Relaxed structures: Mn2Fe3

The outermost plane of Mn on both faces of a (100) film of Mn2Fe3 was replaced by Cr or Co. The film has 15 atoms in its cell. They relaxed, at the in-plane lattice that an earlier step gave it.

A (100) film of Mn2Fe3, about 10 Å thick ({211} on the underlying cubic axes), relaxed in LDA (VASP):
15
Lattice="5.8882 0 0 0 2.3996 0 0 0 22.6919" pbc="T T F"
Mn 0 1.2 6.663
Fe 3.911 0 7.296
Fe 1.94 1.2 7.792
Fe 5.864 0 8.589
Mn 3.94 1.2 9.258
Mn 1.914 0 9.928
Fe 5.842 1.2 10.712
Fe 3.91 0 11.346
Fe 1.978 1.2 11.98
Mn 0.018 0 12.763
Mn 3.88 1.2 13.434
Fe 1.956 0 14.102
Fe 5.88 1.2 14.9
Fe 3.909 0 15.396
Mn 1.932 1.2 16.029

A (100) film of Mn2Fe3, about 10 Å thick ({211} on the underlying cubic axes), with Cr for the outermost Mn, relaxed in LDA (VASP) (doubtful):
15
Lattice="5.8882 0 0 0 2.3996 0 0 0 22.3646" pbc="T T F"
Cr 0.034 1.2 6.477
Fe 3.898 0 7.121
Fe 1.951 1.2 7.612
Fe 5.871 0 8.443
Mn 3.948 1.2 9.08
Mn 1.915 0 9.772
Fe 5.841 1.2 10.554
Fe 3.91 0 11.182
Fe 1.979 1.2 11.811
Mn 0.017 0 12.593
Mn 3.872 1.2 13.285
Fe 1.949 0 13.922
Fe 5.869 1.2 14.753
Fe 3.922 0 15.243
Cr 1.897 1.2 15.888

A (100) film of Mn2Fe3, about 10 Å thick ({211} on the underlying cubic axes), with Co for the outermost Mn, spin-polarized, relaxed in LDA (VASP) (doubtful: the cells may be in different spin or electronic states, so their differences needn't come from the stated change):
15
Lattice="5.8882 0 0 0 2.3996 0 0 0 22.3646" pbc="T T F"
Co 5.825 1.2 6.441
Fe 3.912 0 7.109
Fe 1.965 1.2 7.715
Fe 5.88 0 8.415
Mn 3.911 1.2 9.094
Mn 1.94 0 9.755
Fe 5.861 1.2 10.506
Fe 3.91 0 11.182
Fe 1.959 1.2 11.859
Mn 5.88 0 12.609
Mn 3.909 1.2 13.271
Fe 1.94 0 13.949
Fe 5.855 1.2 14.649
Fe 3.908 0 15.256
Co 1.995 1.2 15.924
